Relaxed structures: CuAlTe2

The Al and Cu atoms of CuAlTe2 were arranged in different patterns on the sites that they share. All patterns used one cell of 16 atoms with 8 of these sites, and the atoms and the lattice relaxed.

CuAlTe2 (Fdd2), relaxed in HSE06 (VASP):
{"group": "Fdd2", "cell": {"a": 8.583, "b": 8.587, "c": 12.003}, "sites": [["Al", "8a", 0, 0, 0.75], ["Cu", "8a", 0, 0, 0.2499], ["Te", "16b", 0.0019, 0.2519, 0.625]]}

CuAlTe2 (Pmm2), relaxed in HSE06 (VASP):
{"group": "Pmm2", "cell": {"a": 4.249, "b": 4.25, "c": 6.114}, "sites": [["Al", "1d", 0.5, 0.5, 0.5], ["Cu", "1a", 0, 0, 0.0001], ["Te", "1b", 0, 0.5, 0.2424], ["Te", "1c", 0.5, 0, 0.7575]]}

CuAlTe2 (Pmm2), relaxed in PBEsol (VASP):
{"group": "Pmm2", "cell": {"a": 4.229, "b": 4.232, "c": 6.012}, "sites": [["Al", "1d", 0.5, 0.5, 0.5], ["Cu", "1a", 0, 0, 0.0001], ["Te", "1b", 0, 0.5, 0.2352], ["Te", "1c", 0.5, 0, 0.7647]]}

CuAlTe2 (Pmm2), relaxed in r2SCAN (VASP):
{"group": "Pmm2", "cell": {"a": 4.246, "b": 4.249, "c": 6.067}, "sites": [["Al", "1d", 0.5, 0.5, 0.5001], ["Cu", "1a", 0, 0, 0.9999], ["Te", "1b", 0, 0.5, 0.239], ["Te", "1c", 0.5, 0, 0.761]]}

CuAlTe2 (Ama2), relaxed in PBEsol (VASP):
{"group": "Ama2", "cell": {"a": 8.506, "b": 8.475, "c": 11.97}, "sites": [["Al", "4a", 0, 0, 0.5083], ["Al", "4b", 0.25, 0.2267, 0.7502], ["Cu", "4a", 0, 0, 0.9933], ["Cu", "4b", 0.25, 0.2623, 0.2479], ["Te", "4b", 0.25, 0.0046, 0.3683], ["Te", "4b", 0.25, 0.4903, 0.3824], ["Te", "8c", 0.0052, 0.2379, 0.1247]]}

CuAlTe2 (Ama2), relaxed in r2SCAN (VASP):
{"group": "Ama2", "cell": {"a": 8.556, "b": 8.532, "c": 12.034}, "sites": [["Al", "4a", 0, 0, 0.5084], ["Al", "4b", 0.25, 0.2269, 0.7503], ["Cu", "4a", 0, 0, 0.9933], ["Cu", "4b", 0.25, 0.2629, 0.248], ["Te", "4b", 0.25, 0.0025, 0.3696], ["Te", "4b", 0.25, 0.4928, 0.3814], ["Te", "8c", 0.0032, 0.2405, 0.1245]]}

CuAlTe2 (Pmn21), relaxed in HSE06 (VASP):
{"group": "Pmn2_1", "cell": {"a": 4.308, "b": 8.558, "c": 6.05}, "sites": [["Al", "2a", 0, 0.6358, 0.9791], ["Cu", "2a", 0, 0.1206, 0.0202], ["Te", "2a", 0, 0.3689, 0.7505], ["Te", "2a", 0, 0.8833, 0.7503]]}

CuAlTe2 (Pmn21), relaxed in r2SCAN (VASP):
{"group": "Pmn2_1", "cell": {"a": 4.295, "b": 8.526, "c": 6.023}, "sites": [["Al", "2a", 0, 0.637, 0.9801], ["Cu", "2a", 0, 0.1199, 0.0191], ["Te", "2a", 0, 0.3667, 0.7538], ["Te", "2a", 0, 0.8856, 0.747]]}
